Relaxed structures: Sc2Si2O7

In Sc2Si2O7, a fraction x of the Si atoms was replaced by Ge. Every composition used one cell of 22 atoms with 4 of these sites, and the atoms and the lattice relaxed.

Sc4Si3GeO14 (P1), relaxed in PBEsol (VASP):
22
Lattice="4.7543 0.0034 -0.002 0.0074 10.2139 0.002 -0.5933 0.0006 5.2592" pbc="T T T"
O 4.702 10.207 0.034
O 1.842 1.982 0.28
Sc 1.833 6.669 0.493
O 1.375 4.647 0.66
Si 4.006 9.001 0.841
O 4.035 2.982 1.16
O 0.458 8.051 1.438
Si 0.452 3.918 1.821
O 3.119 9.709 2.038
Sc 2.629 1.544 2.122
O 2.704 7.031 2.39
O 4.454 5.095 2.642
O 1.44 3.147 2.884
Sc 1.559 8.624 3.119
O 1.097 0.433 3.165
Si 3.725 6.292 3.444
O 3.637 2.238 3.769
O 0.164 7.233 4.062
Ge 0.153 1.231 4.413
O 2.806 5.605 4.631
Sc 2.333 3.595 4.773
O 2.383 8.273 5.041

Sc2SiGeO7 (P21), relaxed in PBEsol (VASP):
{"group": "P2_1", "cell": {"a": 4.813, "b": 10.256, "c": 5.307, "beta": 96.3}, "sites": [["Ge", "2a", 0.1347, 0.1204, 0.5882], ["O", "2a", 0.0041, 0.4948, 0.25], ["O", "2a", 0.1243, 0.7892, 0.0306], ["O", "2a", 0.148, 0.7165, 0.5328], ["O", "2a", 0.3, 0.4529, 0.8712], ["O", "2a", 0.3071, 0.0447, 0.3515], ["O", "2a", 0.3711, 0.307, 0.2949], ["O", "2a", 0.3896, 0.1934, 0.8029], ["Sc", "2a", 0.3976, 0.6518, 0.8476], ["Sc", "2a", 0.3998, 0.8486, 0.3423], ["Si", "2a", 0.1377, 0.3808, 0.0921]]}

Sc4SiGe3O14 (P1), relaxed in PBEsol (VASP):
22
Lattice="4.86 0.0002 0.0284 0.0003 10.3012 0.0018 -0.5733 0.0009 5.2802" pbc="T T T"
O 1.726 1.952 0.273
O 1.426 4.629 0.456
Sc 1.86 6.675 0.559
Ge 4.1 9.039 0.898
O 3.968 2.948 1.205
O 0.558 8.125 1.554
Ge 0.465 3.893 1.743
O 3.12 9.852 2.12
Sc 2.662 1.553 2.18
O -0.036 5.403 2.441
O 2.756 7.189 2.378
O 1.541 3.146 2.914
Sc 1.598 8.764 3.205
O 1.095 0.491 3.317
Ge 3.854 6.408 3.511
O 3.824 2.158 3.834
O 0.23 7.413 4.221
Si 0.148 1.213 4.465
O 2.901 5.527 4.691
Sc 2.374 3.53 4.776
O 2.474 8.226 5.034
O 4.227 0.043 5.28

Sc2Ge2O7 (P21/c), relaxed in r2SCAN (VASP):
{"group": "P2_1/c", "cell": {"a": 4.931, "b": 10.372, "c": 5.362, "beta": 96.13}, "sites": [["Ge", "4e", 0.1341, 0.1225, 0.8353], ["O", "2a", 0, 0, 0], ["O", "4e", 0.1437, 0.7161, 0.7884], ["O", "4e", 0.3046, 0.0446, 0.6052], ["O", "4e", 0.3789, 0.1962, 0.0519], ["Sc", "4e", 0.402, 0.6515, 0.0969]]}

Sc2Ge2O7 (P21/c), relaxed in PBEsol (VASP):
{"group": "P2_1/c", "cell": {"a": 4.924, "b": 10.338, "c": 5.332, "beta": 95.91}, "sites": [["Ge", "4e", 0.1336, 0.1239, 0.8348], ["O", "2a", 0, 0, 0], ["O", "4e", 0.146, 0.7169, 0.7912], ["O", "4e", 0.3066, 0.0444, 0.6047], ["O", "4e", 0.3769, 0.1982, 0.0547], ["Sc", "4e", 0.4023, 0.651, 0.0978]]}
